Crystal record: Cu4PdSn (C2)

This crystal was built from Au5Sn (R32) by replacing 80% of the Au by Cu in an ordered pattern, then replacing Au by Pd.

How was it computed?
The geometry is from r2SCAN (our DFT code, 500 eV cutoff) under symmetry constraints. Values from the hybrid HSE06 (our DFT code), PBEsol (our DFT code) and the machine-learned potential MACE-MPA-0 follow a separate relaxation.

Computing times, on virtual CPUs of a shared AMD EPYC server
Method | k-points | One run
r2SCAN (our DFT code) | 9×9×9 | 4.1 min on 1 CPU
r2SCAN (VASP) | 9×9×9 | not given
PBEsol (our DFT code) | 9×9×9 | 2 min on 1 CPU
TM (VASP) | 9×9×9 | not given
r2SCAN (our DFT code, second run) | 9×9×9 | 95 s on 1 CPU
HSE12s (our DFT code) | 7×7×7 | 82 s on 4 CPUs
HSE06 (our DFT code) | 7×7×7 | 89 s on 4 CPUs
MACE-MPA-0 | n/a | under 1 s on 1 CPU
One run is the wall time to compute the 6-atom cell from scratch, at fixed geometry with those k-points, plus any analysis of its bands, orbitals and charges, which differs between methods.

HSE06 tends to make a metal's bands too wide and its moments too large, so a GGA is often nearer to measurement. The density of states is a broadened average over interpolated bands, and can be 20% or more from the value at the Fermi level itself.

What does the calculation predict?
Property | r2SCAN | HSE06 | PBEsol | MACE-MPA-0
Formation energy (eV/atom) | −0.074 | −0.186 | −0.103 | −0.089
Volume per atom (Å³) | 13.68 | 14.06 | 13.46 | 14.14
Bulk modulus (GPa) | n/a | 125 | n/a | 123
Density of states at E_F (states/eV per atom) | 0.30 | 0.20 | 0.33 | n/a
Highest phonon at Γ (cm⁻¹) | n/a | 221 | 237 | 217

It has no band gap in r2SCAN. It has none in HSE12s or HSE06 either.

What is known of its stability?
At 0 K, PBEsol finds no imaginary vibration at the zone centre.

Where are the atoms?
The crystal is monoclinic, C2 (No. 5), with a = 8.013 Å, b = 4.688 Å, c = 5.091 Å, β = 120.9°. Its sites are Sn 2b (0, 0.502, 1/2); Cu 4c (0.335, 0.499, 0.498), 4c (0.337, 0.337, 0.000); Pd 2a (0, 0.327, 0).